Relaxed structures: Fe3Pd

Films of Fe3Pd with (111) faces were cut to different thicknesses. Each has the bulk's composition, and bare surfaces. The in-plane lattice was held at the bulk's, and all atoms relaxed.

The (111) surface of Fe3Pd (Pm-3m), 4.3 Å film, spin-polarized, relaxed in PBE (GPAW):
8
Lattice="5.2851 0 0 -2.6425 4.577 0 0 0 15.1562" pbc="T T F"
Pd 2.643 1.526 6.337
Fe 0 1.522 6.639
Fe -1.324 3.816 6.639
Fe 1.324 3.816 6.639
Fe 1.318 0.761 8.517
Fe 3.967 0.761 8.517
Fe 2.643 3.055 8.517
Pd 0 3.051 8.819

The (111) surface of Fe3Pd (Pm-3m), 6.5 Å film, spin-polarized, relaxed in PBE (GPAW):
12
Lattice="5.2851 0 0 -2.6425 4.577 0 0 0 17.3125" pbc="T T F"
Fe 0 1.494 6.542
Pd 2.643 1.526 6.459
Fe -1.349 3.83 6.542
Fe 1.349 3.83 6.542
Fe 1.321 0.763 8.656
Fe 3.964 0.763 8.656
Pd 0 3.051 8.656
Fe 2.643 3.051 8.656
Fe 2.643 0.032 10.771
Fe 1.349 2.273 10.771
Fe 3.936 2.273 10.771
Pd 0 0 10.854

The (111) surface of Fe3Pd (Pm-3m), 8.6 Å film, spin-polarized, relaxed in PBE (GPAW):
16
Lattice="5.2851 0 0 -2.6425 4.577 0 0 0 19.4687" pbc="T T F"
Pd 2.643 1.526 6.467
Fe 0 1.483 6.553
Fe -1.358 3.835 6.553
Fe 1.358 3.835 6.553
Fe 1.322 0.763 8.666
Fe 3.963 0.763 8.666
Pd 0 3.051 8.652
Fe 2.643 3.05 8.666
Pd 0 0 10.817
Fe 2.643 0.001 10.803
Fe 1.322 2.288 10.803
Fe 3.963 2.288 10.803
Fe 0 1.568 12.915
Fe -1.285 3.793 12.915
Fe 1.285 3.793 12.915
Pd 2.643 1.526 13.002
